Relaxed structures: Si3C2

A uniaxial stress strained Si3C2 along [010]. Positive strain is tensile. The atoms and the rest of the lattice relaxed, so that the only stress is the imposed one.

Si3C2 (Cm), relaxed in PBE (GPAW):
{"group": "Cm", "cell": {"a": 18.13, "b": 2.92, "c": 4.691, "beta": 104.72}, "sites": [["C", "2a", 0.0216, 0.5, 0.238], ["C", "2a", 0.085, 0.5, 0.0685], ["C", "2a", 0.0931, 0, 0.8856], ["C", "2a", 0.2964, 0, 0.0135], ["Si", "2a", 0.0222, 0, 0.4927], ["Si", "2a", 0.1796, 0.5, 0.3783], ["Si", "2a", 0.1923, 0, 0.7851], ["Si", "2a", 0.2949, 0.5, 0.2534], ["Si", "2a", 0.4073, 0.5, 0.6153], ["Si", "2a", 0.4076, 0, 0.0196]]}

Si3C2 (Cm), -1.6% uniaxial strain along [010], relaxed in PBE (GPAW):
{"group": "Cm", "cell": {"a": 18.148, "b": 2.873, "c": 4.704, "beta": 104.68}, "sites": [["C", "2a", 0.0216, 0.5, 0.2365], ["C", "2a", 0.0848, 0.5, 0.067], ["C", "2a", 0.0929, 0, 0.8861], ["C", "2a", 0.2966, 0, 0.0119], ["Si", "2a", 0.0223, 0, 0.4933], ["Si", "2a", 0.1794, 0.5, 0.3772], ["Si", "2a", 0.1925, 0, 0.7872], ["Si", "2a", 0.2948, 0.5, 0.2547], ["Si", "2a", 0.4074, 0.5, 0.6144], ["Si", "2a", 0.4077, 0, 0.0218]]}

Si3C2 (Cm), -0.8% uniaxial strain along [010], relaxed in PBE (GPAW):
{"group": "Cm", "cell": {"a": 18.138, "b": 2.896, "c": 4.697, "beta": 104.7}, "sites": [["C", "2a", 0.0216, 0.5, 0.2372], ["C", "2a", 0.0849, 0.5, 0.0677], ["C", "2a", 0.0929, 0, 0.8859], ["C", "2a", 0.2965, 0, 0.0127], ["Si", "2a", 0.0222, 0, 0.493], ["Si", "2a", 0.1795, 0.5, 0.3778], ["Si", "2a", 0.1924, 0, 0.7862], ["Si", "2a", 0.2949, 0.5, 0.2541], ["Si", "2a", 0.4073, 0.5, 0.6149], ["Si", "2a", 0.4077, 0, 0.0206]]}

Si3C2 (Cm), +0.8% uniaxial strain along [010], relaxed in PBE (GPAW):
{"group": "Cm", "cell": {"a": 18.121, "b": 2.943, "c": 4.685, "beta": 104.73}, "sites": [["C", "2a", 0.0216, 0.5, 0.2386], ["C", "2a", 0.0851, 0.5, 0.0692], ["C", "2a", 0.0931, 0, 0.8853], ["C", "2a", 0.2963, 0, 0.0142], ["Si", "2a", 0.0221, 0, 0.4924], ["Si", "2a", 0.1797, 0.5, 0.3788], ["Si", "2a", 0.1923, 0, 0.7842], ["Si", "2a", 0.2949, 0.5, 0.2528], ["Si", "2a", 0.4073, 0.5, 0.6158], ["Si", "2a", 0.4076, 0, 0.0187]]}

Si3C2 (Cm), +1.6% uniaxial strain along [010], relaxed in PBE (GPAW):
{"group": "Cm", "cell": {"a": 18.113, "b": 2.966, "c": 4.678, "beta": 104.74}, "sites": [["C", "2a", 0.0216, 0.5, 0.2393], ["C", "2a", 0.0851, 0.5, 0.07], ["C", "2a", 0.0932, 0, 0.885], ["C", "2a", 0.2963, 0, 0.0151], ["Si", "2a", 0.0221, 0, 0.4922], ["Si", "2a", 0.1798, 0.5, 0.3793], ["Si", "2a", 0.1922, 0, 0.7832], ["Si", "2a", 0.2949, 0.5, 0.2522], ["Si", "2a", 0.4072, 0.5, 0.6162], ["Si", "2a", 0.4076, 0, 0.0178]]}

Si3C2 (Cm), +1.6% uniaxial strain along [010], other dimensions held, relaxed in PBE (GPAW):
{"group": "Cm", "cell": {"a": 18.131, "b": 2.966, "c": 4.691, "beta": 104.72}, "sites": [["C", "2a", 0.0216, 0.5, 0.2394], ["C", "2a", 0.0852, 0.5, 0.0702], ["C", "2a", 0.0932, 0, 0.8851], ["C", "2a", 0.2962, 0, 0.0152], ["Si", "2a", 0.0221, 0, 0.4921], ["Si", "2a", 0.1798, 0.5, 0.3794], ["Si", "2a", 0.1922, 0, 0.7831], ["Si", "2a", 0.2949, 0.5, 0.252], ["Si", "2a", 0.4072, 0.5, 0.6159], ["Si", "2a", 0.4076, 0, 0.0174]]}
